Relaxed structures: Mg8Zn4O11Cl

A second Cl atom was put on O sites at different distances from the first, in Cl-doped Mg2ZnO3. All runs used one cell of 24 atoms, in which the atoms and the lattice relaxed.

Mg8Zn4O11Cl (P3m1), spin-polarized, relaxed in PBE:
{"group": "P3m1", "cell": {"a": 6.192, "c": 7.672}, "sites": [["Cl", "1a", 0, 0, 0.6577], ["Mg", "1a", 0, 0, 0.1683], ["Mg", "1b", "1/3", "2/3", 0.8306], ["Mg", "3d", 0.3543, 0.1772, 0.8523], ["Mg", "3d", 0.5016, 0.0031, 0.1654], ["O", "1b", "1/3", "2/3", 0.2972], ["O", "1c", "2/3", "1/3", 0.0106], ["O", "3d", 0.1644, 0.3287, 0.9998], ["O", "3d", 0.3336, 0.1668, 0.3263], ["O", "3d", 0.5039, 0.0079, 0.6853], ["Zn", "1c", "2/3", "1/3", 0.5117], ["Zn", "3d", 0.1849, 0.3699, 0.4788]]}

Mg4Zn2O5Cl (Cm), close pair, relaxed in PBE (doubtful: the cells may differ in a second way, such as a distortion that only some of them made, so their differences needn't come from the stated change):
{"group": "Cm", "cell": {"a": 11.018, "b": 6.02, "c": 9.716, "beta": 104.42}, "sites": [["Cl", "2a", 0.4092, 0, 0.2983], ["Cl", "2a", 0.4957, 0.5, 0.4367], ["Mg", "2a", 0.1894, 0.5, 0.0933], ["Mg", "2a", 0.1979, 0, 0.1284], ["Mg", "2a", 0.3055, 0, 0.8544], ["Mg", "2a", 0.3057, 0.5, 0.8622], ["Mg", "4b", 0.0359, 0.2493, 0.8301], ["Mg", "4b", 0.4639, 0.2424, 0.1023], ["O", "2a", 0.0051, 0, 0.9786], ["O", "2a", 0.1161, 0.5, 0.7376], ["O", "2a", 0.1227, 0, 0.7366], ["O", "2a", 0.4993, 0, 0.9658], ["O", "4b", 0.1391, 0.2674, 0.218], ["O", "4b", 0.2756, 0.2529, 0.002], ["O", "4b", 0.3497, 0.2622, 0.7242], ["Zn", "2a", 0.1537, 0.5, 0.3641], ["Zn", "2a", 0.3496, 0.5, 0.5754], ["Zn", "4b", 0.1607, 0.2592, 0.6076]]}

Mg4Zn2O5Cl (P3m1), far pair, relaxed in PBE:
{"group": "P3m1", "cell": {"a": 6.352, "c": 7.997}, "sites": [["Cl", "1a", 0, 0, 0.6216], ["Cl", "1c", "2/3", "1/3", 0.0117], ["Mg", "1a", 0, 0, 0.1636], ["Mg", "1b", "1/3", "2/3", 0.8527], ["Mg", "3d", 0.0038, 0.5019, 0.1942], ["Mg", "3d", 0.3216, 0.1608, 0.8345], ["O", "1b", "1/3", "2/3", 0.262], ["O", "3d", 0.1577, 0.3155, 0.9826], ["O", "3d", 0.3367, 0.1684, 0.3186], ["O", "3d", 0.5117, 0.0234, 0.6961], ["Zn", "1c", "2/3", "1/3", 0.5302], ["Zn", "3d", 0.2008, 0.4016, 0.4934]]}
